Relaxed structures: MnBiAsO5

In MnBiAsO5, one Mn atom in 4 was replaced by Al, Cr or Ni. All runs used one cell of 32 atoms, in which the atoms and the lattice relaxed.

MnBiAsO5 (P-1), spin-polarized, relaxed in r2SCAN:
{"group": "P-1", "cell": {"a": 5.367, "b": 6.91, "c": 6.916, "alpha": 109.53, "beta": 109.0, "gamma": 96.36}, "sites": [["As", "2i", 0.3486, 0.3217, 0.6186], ["Bi", "2i", 0.0879, 0.2567, 0.0271], ["Mn", "2i", 0.3274, 0.8667, 0.7169], ["O", "2i", 0.0942, 0.2813, 0.3747], ["O", "2i", 0.2241, 0.1624, 0.7248], ["O", "2i", 0.2654, 0.0033, 0.0475], ["O", "2i", 0.3676, 0.7398, 0.41], ["O", "2i", 0.4283, 0.582, 0.7912]]}

MnBiAsO5 (P-1), spin-polarized, relaxed in PBEsol:
{"group": "P-1", "cell": {"a": 5.342, "b": 6.887, "c": 6.891, "alpha": 109.54, "beta": 96.01, "gamma": 109.37}, "sites": [["As", "2i", 0.3513, 0.6176, 0.321], ["Bi", "2i", 0.0849, 0.0229, 0.2569], ["Mn", "2i", 0.3272, 0.7196, 0.8655], ["O", "2i", 0.0895, 0.3712, 0.28], ["O", "2i", 0.228, 0.7243, 0.1585], ["O", "2i", 0.2695, 0.0482, 0.003], ["O", "2i", 0.3607, 0.412, 0.7402], ["O", "2i", 0.4302, 0.7928, 0.584]]}

MnBiAsO5 (started in P-1), spin-polarized, relaxed in HISS:
32
Lattice="3.139 6.5405 0.0039 3.0454 -3.8341 -6.3114 -4.5625 2.6976 -6.2981" pbc="T T T"
O 0.323 2.012 -10.974
Bi 1.842 4.918 -10.993
O -2.053 0.561 -10.846
As -1.287 2.033 -10.579
O 0.713 -0.862 -9.963
O -1.421 2.429 -8.95
As 0.581 -0.467 -8.333
O 1.348 1.004 -8.067
O -1.029 -0.447 -7.937
Bi 0.591 3.188 -7.915
O 1.361 -1.601 -7.372
O -0.874 4.935 -7.363
Mn -2.061 1.196 -7.125
Mn 3.313 1.201 -7.129
O -0.483 2.41 -6.328
O 4.891 2.415 -6.333
O -3.269 2.989 -6.272
O 2.105 2.993 -6.277
Mn -1.69 4.204 -5.476
Mn 3.683 4.208 -5.481
O 2.496 0.468 -5.243
O 0.261 7.005 -5.234
Bi 1.031 2.216 -4.69
O 2.651 5.851 -4.668
O 0.275 4.4 -4.539
As 1.041 5.871 -4.273
O 3.041 2.977 -3.656
O 0.907 6.267 -2.644
As 2.909 3.371 -2.026
O 3.676 4.842 -1.76
Bi -0.22 0.486 -1.612
O 1.299 3.392 -1.63

Al substituting for Mn in MnBiAsO5 (P-1), 1 in 4, spin-polarized, relaxed in r2SCAN:
32
Lattice="3.0797 6.6258 0.005 2.9313 -3.8577 -6.1097 -4.609 2.794 -6.2502" pbc="T T T"
Bi 1.597 4.952 -10.808
O -2.154 0.603 -10.718
O 0.182 2.165 -10.65
As -1.478 2.114 -10.346
O 0.422 -0.759 -9.747
O -1.669 2.47 -8.67
As 0.355 -0.345 -8.09
O 1.288 1.06 -7.913
O -0.719 7.619 -7.908
Bi 0.51 3.246 -7.787
O -1.259 -0.098 -7.641
O 1.056 -1.587 -7.183
O -0.983 4.967 -7.179
Mn 3.186 1.286 -6.974
Al -2.161 1.425 -7.011
O -0.663 2.328 -6.253
O -3.202 2.921 -6.318
O 4.711 2.494 -6.181
O 1.976 3.03 -6.136
Mn -1.828 4.302 -5.362
O 0.31 7.194 -5.374
Mn 3.548 4.225 -5.301
O 2.372 0.496 -5.065
Bi 0.889 2.229 -4.529
O 0.121 4.524 -4.53
O 2.599 5.897 -4.536
As 0.941 5.999 -4.293
O 3.077 2.933 -3.564
O 0.671 6.528 -2.698
As 2.991 3.402 -1.924
Bi -0.223 0.597 -1.668
O 1.358 3.573 -1.57

Al substituting for Mn in MnBiAsO5 (P-1), 1 in 4, spin-polarized, relaxed in PBEsol:
32
Lattice="3.0793 6.6091 0.0083 2.9034 -3.8383 -6.1052 -4.5748 2.7681 -6.2429" pbc="T T T"
Bi 1.587 4.932 -10.774
O 0.21 2.125 -10.639
As -1.469 2.09 -10.339
O 0.441 -0.775 -9.754
O -1.673 2.479 -8.649
As 0.373 -0.347 -8.081
O 1.317 1.073 -7.906
O -0.749 7.638 -7.895
Bi 0.519 3.254 -7.798
O -1.258 -0.111 -7.625
O 1.099 -1.594 -7.152
O -0.964 4.962 -7.134
Al -2.144 1.435 -7.004
Mn 3.157 1.28 -6.945
O -3.183 2.935 -6.304
O -0.653 2.334 -6.24
O 4.658 2.471 -6.18
O 1.991 3.047 -6.138
Mn -1.803 4.255 -5.354
O 0.325 7.177 -5.367
Mn 3.543 4.194 -5.312
O 2.361 0.512 -5.093
O 2.394 -2.2 -4.457
Bi 0.888 2.236 -4.515
O 0.121 4.493 -4.518
O 2.656 5.865 -4.516
As 0.976 5.968 -4.293
O 3.064 2.935 -3.58
O 0.736 6.476 -2.663
As 2.952 3.4 -1.922
Bi -0.24 0.544 -1.7
O 1.294 3.541 -1.588

Cr substituting for Mn in MnBiAsO5 (P-1), 1 in 4, spin-polarized, relaxed in r2SCAN:
32
Lattice="3.1193 6.5486 -0.0493 3.0261 -3.7877 -6.3436 -4.5168 2.7449 -6.3731" pbc="T T T"
O 0.4 2.124 -11.151
Bi 1.813 4.948 -11.118
As -1.232 2.146 -10.744
O 0.675 -0.799 -10.035
O -1.401 2.603 -9.116
As 0.533 -0.362 -8.391
O 1.399 1.085 -8.188
O -0.8 7.583 -8.161
O -1.091 -0.235 -7.978
Bi 0.623 3.273 -8.024
O 1.274 -1.541 -7.411
O -0.854 4.96 -7.407
Mn 3.311 1.256 -7.234
Cr -2.082 1.398 -7.192
O -0.491 2.395 -6.444
O 4.836 2.473 -6.42
O -3.168 2.946 -6.348
O 2.113 3.063 -6.339
Mn -1.664 4.213 -5.534
Mn 3.669 4.252 -5.549
O 2.488 0.506 -5.401
O 0.239 7.025 -5.308
Bi 1.039 2.2 -4.754
O 2.667 5.876 -4.703
O 2.511 -2.09 -4.633
O 0.249 4.397 -4.581
As 1.028 5.891 -4.331
O 3.093 2.952 -3.709
O 0.904 6.289 -2.668
As 2.923 3.354 -2.06
O 1.284 3.388 -1.693
Bi -0.232 0.522 -1.636

Cr substituting for Mn in MnBiAsO5 (P-1), 1 in 4, spin-polarized, relaxed in PBEsol:
32
Lattice="3.0633 6.491 -0.0156 2.9871 -3.7937 -6.2771 -4.546 2.7406 -6.3428" pbc="T T T"
O 0.355 2.087 -10.999
Bi 1.687 4.829 -11.023
As -1.307 2.097 -10.62
O 0.592 -0.812 -9.967
O -1.5 2.505 -8.946
As 0.452 -0.369 -8.307
O 1.353 1.075 -8.101
O -0.858 7.552 -8.083
Bi 0.571 3.26 -7.954
O -1.186 -0.224 -7.876
O 1.203 -1.559 -7.317
O -0.942 4.912 -7.304
Mn 3.223 1.235 -7.152
Cr -2.132 1.424 -7.161
O -0.577 2.347 -6.383
O 4.724 2.411 -6.333
O -3.182 2.951 -6.35
O 2.049 3.023 -6.273
Mn -1.722 4.175 -5.466
Mn 3.597 4.154 -5.452
O 0.275 7.024 -5.387
O 2.458 0.488 -5.32
Bi 0.953 2.144 -4.686
O 2.466 -2.145 -4.589
O 0.169 4.349 -4.558
O 2.657 5.792 -4.641
As 0.987 5.852 -4.318
O 3.029 2.892 -3.666
O 0.838 6.275 -2.637
As 2.87 3.319 -2.006
Bi -0.245 0.569 -1.653
O 1.215 3.376 -1.641

Cr substituting for Mn in MnBiAsO5 (P-1), 1 in 4, spin-polarized, relaxed in HSE06:
32
Lattice="3.2003 6.6498 -0.0895 3.0504 -3.7816 -6.3695 -4.4902 2.7578 -6.3795" pbc="T T T"
O 0.445 2.144 -11.206
Bi 1.975 5.125 -11.178
As -1.174 2.19 -10.799
O 0.723 -0.746 -10.059
O -1.321 2.659 -9.184
As 0.599 -0.33 -8.416
O 1.461 1.111 -8.203
O -0.696 7.668 -8.19
Bi 0.657 3.286 -8.069
O -1.015 -0.193 -8.004
O 1.32 -1.532 -7.466
O -0.761 5.032 -7.477
Mn 3.398 1.322 -7.259
Cr -2.03 1.4 -7.182
O -0.423 2.465 -6.473
O 4.945 2.578 -6.476
O 2.183 3.13 -6.386
O -3.141 2.959 -6.349
Mn -1.609 4.268 -5.594
Mn 3.753 4.365 -5.639
O 2.542 0.565 -5.421
O 0.282 7.117 -5.285
Bi 1.142 2.31 -4.787
O 2.716 5.954 -4.764
O 2.527 -2.045 -4.67
O 0.317 4.482 -4.625
As 1.092 5.967 -4.368
O 3.148 3.053 -3.739
O 0.997 6.338 -2.706
As 2.997 3.436 -2.09
O 1.37 3.475 -1.715
Bi -0.251 0.463 -1.637

Cr substituting for Mn in MnBiAsO5 (P-1), 1 in 4, spin-polarized, relaxed in HISS:
32
Lattice="3.1543 6.5722 -0.0649 3.0453 -3.7792 -6.3508 -4.4926 2.7344 -6.3526" pbc="T T T"
O 0.416 2.113 -11.163
Bi 1.91 5.017 -11.123
As -1.188 2.147 -10.745
O 0.691 -0.765 -10.019
O -1.315 2.606 -9.142
As 0.579 -0.357 -8.389
O 1.418 1.08 -8.174
O -0.763 7.582 -8.146
O -1.02 -0.233 -7.97
Bi 0.644 3.25 -8.018
O 1.313 -1.542 -7.451
O -0.796 4.971 -7.445
Mn 3.358 1.267 -7.228
Cr -2.045 1.364 -7.157
O -0.43 2.425 -6.444
O 4.911 2.512 -6.442
O -3.161 2.929 -6.316
O 2.14 3.071 -6.341
Mn -1.626 4.228 -5.552
Mn 3.715 4.292 -5.589
O 2.518 0.527 -5.379
O 0.24 7.031 -5.228
Bi 1.097 2.248 -4.767
O 2.67 5.894 -4.74
O 2.537 -2.06 -4.64
O 0.306 4.417 -4.589
As 1.064 5.895 -4.331
O 3.091 3.006 -3.705
O 0.983 6.258 -2.683
As 2.952 3.38 -2.071
O 1.341 3.41 -1.686
Bi -0.24 0.475 -1.623

Ni substituting for Mn in MnBiAsO5 (P-1), 1 in 4, spin-polarized, relaxed in r2SCAN:
32
Lattice="3.1282 6.5568 0.009 2.9687 -3.8165 -6.2274 -4.56 2.7058 -6.281" pbc="T T T"
Bi 1.765 4.891 -10.901
O -2.108 0.555 -10.777
O 0.274 2.061 -10.828
As -1.369 2.05 -10.471
O 0.62 -0.852 -9.872
O -1.56 2.478 -8.828
As 0.469 -0.42 -8.222
O 1.325 1.032 -8.012
O -0.829 7.558 -8.016
Bi 0.549 3.212 -7.861
O -1.155 -0.322 -7.816
O 1.257 -1.585 -7.267
O -0.903 4.937 -7.248
Mn 3.24 1.234 -7.07
Ni -2.113 1.348 -7.096
O -0.552 2.365 -6.268
O 4.796 2.421 -6.265
O -3.217 2.971 -6.294
O 2.068 3.015 -6.222
Mn -1.721 4.2 -5.414
Mn 3.636 4.194 -5.406
O 0.295 7.052 -5.323
O 2.42 0.472 -5.203
Bi 0.969 2.204 -4.621
O 2.681 5.865 -4.588
O 0.231 4.434 -4.531
As 1.03 5.914 -4.289
O 3.093 2.922 -3.627
O 0.829 6.356 -2.654
As 2.932 3.373 -1.992
Bi -0.209 0.487 -1.649
O 1.288 3.423 -1.642

Ni substituting for Mn in MnBiAsO5 (P-1), 1 in 4, spin-polarized, relaxed in PBEsol:
32
Lattice="3.1005 6.5181 0.0101 2.9503 -3.7989 -6.2031 -4.5524 2.7044 -6.2731" pbc="T T T"
Bi 1.725 4.852 -10.86
O 0.29 2.029 -10.797
As -1.371 2.041 -10.448
O 0.617 -0.849 -9.859
O -1.571 2.484 -8.792
As 0.445 -0.411 -8.196
O 1.319 1.046 -7.974
O -0.844 7.547 -7.998
O -1.198 -0.311 -7.813
Bi 0.526 3.222 -7.845
O 1.229 -1.585 -7.22
O -0.946 4.914 -7.206
Mn 3.207 1.25 -7.054
Ni -2.124 1.359 -7.088
O -3.191 2.98 -6.276
O -0.588 2.364 -6.246
O 4.738 2.401 -6.236
O 2.061 3.01 -6.204
Mn 3.605 4.145 -5.386
Mn -1.718 4.162 -5.395
O 0.276 7.024 -5.334
O 2.428 0.48 -5.21
Bi 0.949 2.172 -4.601
O 2.684 5.818 -4.593
O 2.411 -2.157 -4.487
O 0.196 4.397 -4.525
As 1.02 5.882 -4.287
O 3.061 2.9 -3.628
O 0.82 6.327 -2.636
As 2.889 3.36 -1.979
Bi -0.197 0.509 -1.646
O 1.229 3.416 -1.639

Ni substituting for Mn in MnBiAsO5 (P-1), 1 in 4, spin-polarized, relaxed in HSE06:
32
Lattice="3.189 6.6364 -0.0105 2.988 -3.826 -6.2426 -4.5534 2.7119 -6.2787" pbc="T T T"
O 0.293 2.071 -10.859
Bi 1.879 5.011 -10.936
O -2.078 0.577 -10.803
As -1.338 2.065 -10.492
O 0.632 -0.811 -9.881
O -1.504 2.466 -8.847
As 0.507 -0.403 -8.231
O 1.362 1.042 -8.012
O -0.766 7.617 -8.022
Bi 0.568 3.205 -7.881
O -1.104 -0.298 -7.809
O 1.284 -1.591 -7.311
O -0.85 4.98 -7.297
Mn 3.299 1.268 -7.067
Ni -2.084 1.35 -7.085
O -0.507 2.408 -6.275
O 4.879 2.49 -6.294
O -3.214 2.973 -6.303
O 2.108 3.051 -6.247
Mn 3.699 4.268 -5.457
Mn -1.695 4.244 -5.449
O 0.364 7.136 -5.311
O 2.448 0.506 -5.187
Bi 1.038 2.291 -4.632
O 0.278 4.501 -4.558
O 2.721 5.909 -4.608
As 1.081 5.972 -4.309
O 3.122 3.004 -3.642
O 0.899 6.397 -2.674
As 2.985 3.435 -2.006
Bi -0.236 0.439 -1.657
O 1.355 3.494 -1.646

Ni substituting for Mn in MnBiAsO5 (P-1), 1 in 4, spin-polarized, relaxed in HISS:
32
Lattice="3.1399 6.5583 0.0045 2.984 -3.8152 -6.2316 -4.5424 2.6941 -6.2591" pbc="T T T"
Bi 1.82 4.912 -10.903
O -2.056 0.552 -10.765
O 0.279 2.053 -10.831
As -1.338 2.035 -10.458
O 0.604 -0.821 -9.848
O -1.497 2.427 -8.827
As 0.49 -0.42 -8.212
O 1.326 1.021 -7.996
O -0.816 7.538 -7.988
O -1.105 -0.319 -7.78
Bi 0.562 3.179 -7.845
O 1.277 -1.589 -7.303
O -0.874 4.924 -7.275
Mn 3.263 1.221 -7.053
Ni -2.088 1.329 -7.067
O -0.509 2.369 -6.265
O 4.843 2.433 -6.279
O -3.221 2.945 -6.273
O 2.069 3 -6.214
Mn -1.703 4.207 -5.417
Mn 3.661 4.205 -5.423
O 0.329 7.051 -5.275
O 2.428 0.474 -5.164
Bi 1.001 2.229 -4.624
O 2.682 5.855 -4.588
O 0.274 4.439 -4.536
As 1.055 5.905 -4.284
O 3.074 2.958 -3.616
O 0.881 6.319 -2.661
As 2.944 3.38 -1.995
Bi -0.22 0.455 -1.643
O 1.327 3.428 -1.628
